Relaxed structures from a DFT study of interstitial Al in C (Fd-3m)

They can include metastable forms, forms that only their symmetry keeps from distorting, and reference structures, such as a clean host or a free molecule. Many lattices were held, and may come from another functional.

A supercell with the defect (1 Al and 64 C atoms, charge +2, net moment 1 μB), relaxed in r2SCAN:
65
Lattice="0 0 7.1222 0 -7.1222 0 7.1222 0 0" pbc="T T T"
C 0.482 -3.078 0.423
C 2.237 -1.341 0.443
C 0.488 -6.759 0.507
C 3.948 -6.726 0.472
C 2.244 -4.885 0.457
C 4.001 -3.113 0.451
C 5.776 -1.36 0.457
C 5.512 -5.012 0.72
C 1.326 -4.006 1.324
C 3.113 -2.229 1.335
C 6.676 -2.237 1.328
C 3.095 -5.793 1.36
C 4.824 -3.984 1.409
C 1.356 -0.473 1.361
C 4.882 -0.469 1.35
C 6.61 -5.818 1.484
C 2.221 -6.678 2.238
C 0.434 -4.888 2.241
C 2.222 -3.118 2.221
C 5.781 -3.113 2.231
C 0.44 -1.349 2.226
C 3.998 -1.349 2.234
C 5.76 -6.726 2.284
C 3.96 -4.89 2.272
C 1.34 -5.783 3.111
C 4.872 -5.793 3.137
C 3.109 -4.005 3.123
C 6.675 -3.989 3.111
C 1.339 -2.218 3.1
C 4.897 -2.229 3.12
C 6.671 -0.47 3.125
C 3.112 -0.446 3.12
C 0.457 -6.688 3.984
C 3.994 -6.678 4.012
C 2.251 -4.888 3.981
C 5.775 -4.885 3.988
C 0.455 -3.088 3.973
C 4.011 -3.118 4.01
C 2.23 -1.333 4.002
C 5.789 -1.341 3.995
C 6.696 -5.772 4.787
C 1.421 -3.946 4.811
C 3.121 -5.783 4.892
C 4.908 -4.006 4.906
C 3.132 -2.218 4.893
C 6.68 -2.202 4.863
C 4.872 -0.473 4.876
C 1.34 -0.44 4.892
C 0.596 -4.748 5.636
C 5.726 -6.759 5.744
C 5.809 -3.078 5.75
C 2.249 -6.688 5.775
C 3.991 -4.888 5.798
C 2.259 -3.088 5.777
C 0.461 -1.34 5.771
C 4.006 -1.349 5.792
C 6.84 -3.801 6.514
C 1.445 -5.772 6.659
C 4.748 -5.818 6.744
Al 6.645 -5.572 6.709
C 3.121 -3.989 6.679
C 1.369 -2.202 6.675
C 4.904 -2.237 6.679
C 3.107 -0.47 6.683
C 6.677 -0.519 6.677

A supercell with the defect (1 Al and 216 C atoms, charge +2, net moment 1 μB), relaxed in r2SCAN:
217
Lattice="0 0 10.6834 0 -10.6834 0 10.6834 0 0" pbc="T T T"
C 4.008 -10.241 0.448
C 2.257 -8.441 0.449
C 4.014 -6.667 0.445
C 0.49 -6.626 0.42
C 2.247 -4.875 0.439
C 5.786 -4.893 0.447
C 9.35 -4.895 0.443
C 0.447 -3.119 0.445
C 4.01 -3.116 0.445
C 7.562 -3.125 0.449
C 2.236 -1.346 0.444
C 0.484 -10.322 0.508
C 7.491 -10.292 0.478
C 5.773 -8.457 0.455
C 7.554 -6.671 0.454
C 5.768 -1.354 0.451
C 9.33 -1.364 0.463
C 9.063 -8.577 0.73
C 3.125 -9.347 1.342
C 1.33 -7.564 1.323
C 4.891 -7.563 1.341
C 3.118 -5.781 1.332
C 6.669 -5.78 1.34
C 10.237 -5.785 1.326
C 1.339 -4.004 1.333
C 4.895 -4.007 1.337
C 8.455 -4.01 1.338
C 3.119 -2.231 1.338
C 6.667 -2.237 1.342
C 10.236 -2.24 1.345
C 4.887 -0.453 1.343
C 6.634 -9.355 1.367
C 8.372 -7.544 1.421
C 1.359 -0.474 1.367
C 8.434 -0.472 1.359
C 10.164 -9.382 1.495
C 2.231 -10.235 2.237
C 5.764 -10.246 2.243
C 4.005 -8.455 2.232
C 2.224 -6.675 2.222
C 5.777 -6.674 2.234
C 9.339 -6.671 2.239
C 0.445 -4.898 2.221
C 4.005 -4.895 2.226
C 7.564 -4.896 2.229
C 2.226 -3.118 2.226
C 5.781 -3.122 2.23
C 9.344 -3.125 2.231
C 0.439 -1.353 2.244
C 7.552 -1.354 2.24
C 4.001 -1.339 2.23
C 9.315 -10.292 2.301
C 7.502 -8.454 2.291
C 0.431 -8.45 2.251
C 1.333 -9.349 3.125
C 4.885 -9.349 3.128
C 3.113 -7.565 3.114
C 10.227 -7.558 3.13
C 1.333 -5.785 3.111
C 4.892 -5.783 3.117
C 8.452 -5.78 3.124
C 3.116 -4.005 3.114
C 6.673 -4.008 3.12
C 10.237 -4.009 3.115
C 1.336 -2.233 3.122
C 4.893 -2.229 3.12
C 8.451 -2.237 3.126
C 6.665 -0.452 3.128
C 3.116 -0.447 3.123
C 8.426 -9.355 3.159
C 6.642 -7.565 3.151
C 10.229 -0.475 3.152
C 0.441 -10.244 4.015
C 4.002 -10.239 4.011
C 7.55 -10.246 4.029
C 2.226 -8.455 4.005
C 5.769 -8.457 4.024
C 9.338 -8.457 4.02
C 0.444 -6.67 4.006
C 4.005 -6.674 4.004
C 7.559 -6.674 4.016
C 2.227 -4.894 4
C 5.785 -4.896 4.008
C 9.345 -4.893 4.007
C 0.445 -3.119 4.005
C 4.005 -3.116 4.006
C 7.563 -3.122 4.011
C 9.342 -1.354 4.025
C 2.225 -1.337 4.008
C 5.78 -1.34 4.012
C 3.119 -9.346 4.893
C 6.665 -9.349 4.908
C 10.236 -9.347 4.899
C 1.339 -7.56 4.888
C 4.894 -7.565 4.899
C 8.452 -7.563 4.902
C 3.12 -5.78 4.888
C 6.675 -5.783 4.901
C 10.238 -5.778 4.892
C 1.338 -4.001 4.888
C 4.897 -4.004 4.896
C 8.456 -4.007 4.898
C 3.117 -2.225 4.896
C 6.673 -2.229 4.9
C 10.236 -2.234 4.9
C 8.45 -0.453 4.906
C 1.337 -0.447 4.897
C 4.893 -0.446 4.9
C 2.233 -10.238 5.777
C 5.782 -10.239 5.791
C 9.345 -10.241 5.785
C 0.45 -8.451 5.775
C 4.016 -8.453 5.777
C 7.561 -8.455 5.788
C 2.236 -6.667 5.77
C 5.789 -6.674 5.788
C 9.348 -6.667 5.779
C 0.45 -4.883 5.772
C 4.01 -4.892 5.782
C 7.567 -4.895 5.788
C 2.229 -3.112 5.781
C 5.787 -3.116 5.788
C 9.348 -3.116 5.783
C 0.447 -1.34 5.782
C 4.007 -1.336 5.786
C 7.563 -1.339 5.791
C 3.144 -7.558 6.649
C 1.348 -5.763 6.65
C 1.355 -9.339 6.653
C 4.9 -9.346 6.674
C 8.451 -9.347 6.668
C 6.679 -7.565 6.68
C 10.247 -7.549 6.654
C 4.905 -5.78 6.673
C 8.461 -5.781 6.674
C 3.122 -3.999 6.67
C 6.679 -4.005 6.677
C 10.241 -3.995 6.663
C 1.338 -2.223 6.672
C 4.897 -2.225 6.676
C 8.455 -2.231 6.674
C 10.238 -0.451 6.664
C 3.12 -0.443 6.673
C 6.67 -0.447 6.677
C 0.466 -10.245 7.534
C 2.275 -8.444 7.518
C 9.344 -8.441 7.535
C 0.464 -6.638 7.521
C 9.354 -4.875 7.546
C 4.016 -10.238 7.56
C 7.556 -10.235 7.562
C 5.788 -8.455 7.567
C 4.022 -6.667 7.557
C 7.571 -6.675 7.569
C 2.237 -4.883 7.556
C 5.793 -4.894 7.566
C 0.45 -3.112 7.557
C 4.011 -3.112 7.564
C 7.567 -3.118 7.567
C 2.232 -1.335 7.561
C 5.785 -1.337 7.568
C 9.349 -1.346 7.556
C 10.265 -9.328 8.339
C 3.14 -9.339 8.438
C 1.437 -7.499 8.356
C 3.143 -5.763 8.445
C 10.248 -5.741 8.415
C 1.345 -3.993 8.448
C 10.238 -2.233 8.45
C 8.426 -0.474 8.434
C 6.668 -9.349 8.46
C 4.904 -7.56 8.454
C 8.47 -7.564 8.463
C 6.682 -5.785 8.46
C 4.904 -4.001 8.455
C 8.459 -4.004 8.454
C 3.121 -2.223 8.454
C 6.671 -2.233 8.457
C 1.342 -0.443 8.451
C 4.896 -0.447 8.456
C 0.607 -8.306 9.186
C 9.285 -10.322 9.309
C 2.259 -10.245 9.327
C 4.018 -8.451 9.342
C 5.787 -6.67 9.349
C 2.272 -6.638 9.329
C 9.373 -6.626 9.303
C 0.459 -4.874 9.334
C 4.021 -4.883 9.343
C 7.571 -4.898 9.348
C 2.236 -3.112 9.342
C 5.788 -3.119 9.348
C 9.348 -3.119 9.346
C 0.457 -1.355 9.336
C 4.011 -1.34 9.346
C 5.778 -10.244 9.351
C 7.542 -8.45 9.362
C 7.549 -1.353 9.354
C 10.409 -7.349 10.068
C 1.454 -9.328 10.211
C 4.894 -9.347 10.241
C 6.663 -7.558 10.249
C 3.139 -7.549 10.229
C 4.901 -5.778 10.238
C 8.467 -5.785 10.239
C 1.378 -5.741 10.228
C 3.13 -3.995 10.236
C 6.677 -4.009 10.239
C 10.242 -4.003 10.234
C 1.343 -2.233 10.238
C 4.893 -2.234 10.24
C 8.448 -2.24 10.24
C 3.129 -0.451 10.238
C 6.641 -0.475 10.247
C 10.234 -0.523 10.242
C 8.298 -9.382 10.312
Al 10.205 -9.12 10.271

A supercell with the defect (1 Al and 64 C atoms, charge +2, net moment 1 μB), relaxed in HSE06 with r2SCAN's correction to the forces for the k-mesh:
65
Lattice="0 0 7.0868 0 -7.0868 0 7.0868 0 0" pbc="T T T"
C 0.481 -3.058 0.422
C 3.982 -3.093 0.447
C 2.226 -1.331 0.44
C 0.486 -6.718 0.502
C 3.928 -6.69 0.469
C 2.234 -4.856 0.453
C 5.747 -1.348 0.453
C 5.48 -4.988 0.72
C 1.319 -3.98 1.318
C 3.096 -2.213 1.329
C 6.642 -2.22 1.322
C 4.856 -0.461 1.344
C 3.079 -5.759 1.353
C 4.796 -3.956 1.404
C 1.349 -0.465 1.355
C 6.58 -5.787 1.477
C 2.21 -6.642 2.226
C 0.434 -4.86 2.229
C 2.212 -3.099 2.209
C 5.753 -3.093 2.218
C 0.438 -1.338 2.213
C 3.978 -1.339 2.222
C 5.732 -6.69 2.272
C 3.941 -4.863 2.259
C 4.847 -5.759 3.121
C 1.333 -5.749 3.096
C 3.092 -3.979 3.108
C 6.641 -3.965 3.096
C 1.331 -2.201 3.085
C 4.872 -2.213 3.105
C 6.637 -0.462 3.11
C 3.096 -0.439 3.104
C 0.455 -6.652 3.963
C 3.975 -6.642 3.99
C 2.24 -4.861 3.96
C 5.747 -4.856 3.967
C 0.454 -3.069 3.953
C 3.991 -3.099 3.989
C 2.219 -1.324 3.981
C 5.76 -1.331 3.975
C 6.662 -5.738 4.767
C 1.414 -3.92 4.786
C 6.645 -2.185 4.839
C 3.104 -5.749 4.868
C 4.882 -3.98 4.881
C 3.115 -2.201 4.869
C 4.845 -0.465 4.851
C 1.332 -0.433 4.868
C 0.595 -4.728 5.605
C 2.238 -6.652 5.745
C 5.698 -6.718 5.714
C 2.248 -3.069 5.747
C 5.778 -3.058 5.719
C 0.459 -1.33 5.741
C 3.971 -4.86 5.767
C 3.987 -1.338 5.762
C 6.807 -3.775 6.48
C 1.433 -5.738 6.625
C 3.104 -3.965 6.646
C 1.361 -2.185 6.642
C 4.878 -2.22 6.645
C 3.09 -0.462 6.65
C 6.642 -0.507 6.645
C 4.723 -5.787 6.707
Al 6.608 -5.533 6.679

A supercell with the defect (1 Al and 64 C atoms, charge +2, net moment 1 μB), relaxed in PBEsol with r2SCAN's correction to the forces for the k-mesh:
65
Lattice="0 0 7.1099 0 -7.1099 0 7.1099 0 0" pbc="T T T"
C 0.482 -3.069 0.424
C 3.994 -3.102 0.449
C 2.233 -1.336 0.442
C 0.49 -6.744 0.505
C 3.94 -6.712 0.471
C 2.241 -4.873 0.455
C 5.766 -1.353 0.455
C 5.498 -5.002 0.723
C 1.322 -3.994 1.323
C 3.105 -2.22 1.333
C 6.663 -2.228 1.327
C 4.872 -0.463 1.349
C 3.089 -5.777 1.358
C 4.813 -3.966 1.408
C 1.354 -0.468 1.36
C 6.598 -5.803 1.484
C 2.218 -6.663 2.233
C 0.435 -4.876 2.237
C 2.219 -3.109 2.216
C 5.772 -3.102 2.226
C 0.439 -1.343 2.221
C 3.991 -1.343 2.229
C 5.749 -6.712 2.28
C 3.954 -4.879 2.266
C 1.337 -5.768 3.106
C 4.862 -5.777 3.132
C 3.102 -3.992 3.118
C 6.662 -3.977 3.106
C 1.336 -2.208 3.094
C 4.887 -2.22 3.115
C 6.659 -0.464 3.12
C 3.106 -0.44 3.115
C 0.457 -6.674 3.975
C 3.987 -6.663 4.003
C 2.248 -4.877 3.972
C 5.766 -4.873 3.98
C 0.455 -3.078 3.965
C 4.004 -3.109 4.002
C 2.226 -1.328 3.994
C 5.779 -1.336 3.987
C 6.683 -5.758 4.779
C 1.42 -3.931 4.8
C 3.114 -5.768 4.883
C 4.897 -3.994 4.898
C 3.126 -2.208 4.885
C 6.667 -2.192 4.855
C 4.861 -0.468 4.866
C 1.337 -0.434 4.884
C 0.598 -4.737 5.622
C 5.716 -6.744 5.731
C 5.796 -3.069 5.738
C 2.245 -6.674 5.763
C 3.984 -4.876 5.786
C 2.256 -3.078 5.766
C 0.461 -1.335 5.759
C 4 -1.343 5.781
C 6.832 -3.784 6.499
C 1.442 -5.758 6.647
C 4.737 -5.803 6.732
Al 6.632 -5.555 6.699
C 3.114 -3.977 6.668
C 1.365 -2.192 6.663
C 4.893 -2.228 6.667
C 3.1 -0.464 6.671
C 6.664 -0.511 6.666
